Computed properties of MgTl2S4 (R-3m)

MgTl2S4 was modelled from MgIn2Se4 (R-3m) by replacing In by Tl, then replacing Se by S.

How was it computed?
r2SCAN+D3(BJ): meta-GGA DFT (our DFT code), gave the structure
HSE06+D3(BJ): hybrid DFT (our DFT code), relaxed for itself
rVV10: plane-wave DFT (our DFT code), relaxed for itself

Computing times, on virtual CPUs of a shared AMD EPYC server
Method | k-points | One run
r2SCAN+D3(BJ) (our DFT code) | 7×7×7 | 44 s on 1 CPU
r2SCAN+D3(BJ) (VASP) | 7×7×7 | not given
rVV10 (our DFT code) | 7×7×7 | 37 s on 1 CPU
r2SCAN (VASP) | 7×7×7 | not given
SOGGA11-X (VASP) | 4×4×4 | not given
HSE06+D3(BJ) (our DFT code) | 7×7×7 | 52 s on 6 CPUs
One run is the wall time to compute the 7-atom cell from scratch, at fixed geometry with those k-points, plus any analysis of its bands, orbitals and charges, which differs between methods.

Spin-orbit coupling is left out of the properties listed below, though the crystal holds Tl. The formation energy's elemental references include the S8 molecule. HSE06+D3(BJ) (our DFT code): In tests on layered crystals, this functional made a layer's own lattice about 1% too small, and put the layers about 3% too close.

Where are the atoms?
The crystal is trigonal (R-3m). Its primitive cell in POSCAR format:
MgTl2S4
1.0
1.9746 3.4202 0
-1.9746 3.4202 0
0 -2.2801 12.7416
Mg S Tl
1 4 2
Direct
0 0 0
0.1282 0.1282 0.3847
0.8718 0.8718 0.6153
0.3006 0.3006 0.9017
0.6994 0.6994 0.0983
0.2366 0.2366 0.7098
0.7634 0.7634 0.2902

What is known of its stability?
At 0 K, r2SCAN+D3(BJ) finds no imaginary vibration at the zone centre.

What does the calculation predict?
Property | r2SCAN+D3(BJ) | HSE06+D3(BJ) | rVV10
Band gap (eV) | 0.71 | 1.37 | 0.14
Formation energy (eV/atom) | −0.691 | −0.688 | −0.585
Volume per atom (Å³) | 24.59 | 23.61 | 25.56
Bulk modulus (GPa) | n/a | n/a | 37
Harmonic-mean electron mass (m_e) | 0.127 | 0.144 | n/a

In r2SCAN+D3(BJ) the gap is nearly direct; the valence edge is mainly S p; the conduction edge is mainly Tl s and S p. SOGGA11-X typically makes a semiconductor's gap 1.6 eV too wide. The hybrid SOGGA11-X in the program VASP disagrees on the band gap, giving 3.15 eV.